Relaxed structures: Ni3PtPd3Al

In Ni3PtPd3Al, every Ni atom was replaced by Co, Ir or Au. Each began in the structure of Ni3PtPd3Al, and the atoms and the lattice relaxed within its symmetry.

Ni3PtPd3Al (C2/c), spin-polarized, relaxed in PBEsol:
{"group": "C2/c", "cell": {"a": 5.252, "b": 15.068, "c": 5.249, "beta": 92.32}, "sites": [["Al", "4c", 0.25, 0.25, 0], ["Ni", "4e", 0, 0.1258, 0.25], ["Ni", "4e", 0, 0.3735, 0.75], ["Ni", "4e", 0, 0.374, 0.25], ["Pd", "4d", 0.25, 0.25, 0.5], ["Pd", "8f", 0.246, 0.4973, 0.4995], ["Pt", "4e", 0, 0.1284, 0.75]]}

Co3PtPd3Al (C2/c), spin-polarized, relaxed in PBEsol:
{"group": "C2/c", "cell": {"a": 5.247, "b": 15.208, "c": 5.252, "beta": 91.79}, "sites": [["Al", "4c", 0.25, 0.25, 0], ["Co", "4e", 0, 0.1221, 0.25], ["Co", "4e", 0, 0.1239, 0.75], ["Co", "4e", 0, 0.3772, 0.25], ["Pd", "4d", 0.25, 0.25, 0.5], ["Pd", "8f", 0.2466, 0.0011, 0.4964], ["Pt", "4e", 0, 0.3712, 0.75]]}

Ir3PtPd3Al (C2/c), relaxed in r2SCAN:
{"group": "C2/c", "cell": {"a": 5.454, "b": 15.527, "c": 5.453, "beta": 90.12}, "sites": [["Al", "4c", 0.25, 0.25, 0], ["Ir", "4e", 0, 0.1273, 0.75], ["Ir", "4e", 0, 0.3718, 0.25], ["Ir", "4e", 0, 0.3722, 0.75], ["Pd", "4d", 0.25, 0.25, 0.5], ["Pd", "8f", 0.2483, 0.4967, 0.4999], ["Pt", "4e", 0, 0.1294, 0.25]]}

PtAu3Pd3Al (C2/c), relaxed in r2SCAN:
{"group": "C2/c", "cell": {"a": 5.688, "b": 15.55, "c": 5.676, "beta": 91.93}, "sites": [["Al", "4c", 0.25, 0.25, 0], ["Au", "4e", 0, 0.1249, 0.25], ["Au", "4e", 0, 0.1263, 0.75], ["Au", "4e", 0, 0.373, 0.25], ["Pd", "4d", 0.25, 0.25, 0.5], ["Pd", "8f", 0.2448, 0.4989, 0.4995], ["Pt", "4e", 0, 0.3666, 0.75]]}

Ir3PtPd3Al (C2/c), held on the lattice of Ni3PtPd3Al, relaxed in PBEsol:
{"group": "C2/c", "cell": {"a": 5.252, "b": 15.068, "c": 5.249, "beta": 92.32}, "sites": [["Al", "4c", 0.25, 0.25, 0], ["Ir", "4e", 0, 0.1264, 0.25], ["Ir", "4e", 0, 0.1283, 0.75], ["Ir", "4e", 0, 0.3739, 0.25], ["Pd", "4d", 0.25, 0.25, 0.5], ["Pd", "8f", 0.2489, 0.0019, 0.5005], ["Pt", "4e", 0, 0.3706, 0.75]]}

Ir3PtPd3Al (C2/c), held on the lattice of Ni3PtPd3Al, relaxed in r2SCAN:
{"group": "C2/c", "cell": {"a": 5.298, "b": 15.135, "c": 5.291, "beta": 92.91}, "sites": [["Al", "4c", 0.25, 0.25, 0], ["Ir", "4e", 0, 0.1266, 0.25], ["Ir", "4e", 0, 0.1292, 0.75], ["Ir", "4e", 0, 0.3736, 0.25], ["Pd", "4d", 0.25, 0.25, 0.5], ["Pd", "8f", 0.2488, 0.0022, 0.5012], ["Pt", "4e", 0, 0.37, 0.75]]}
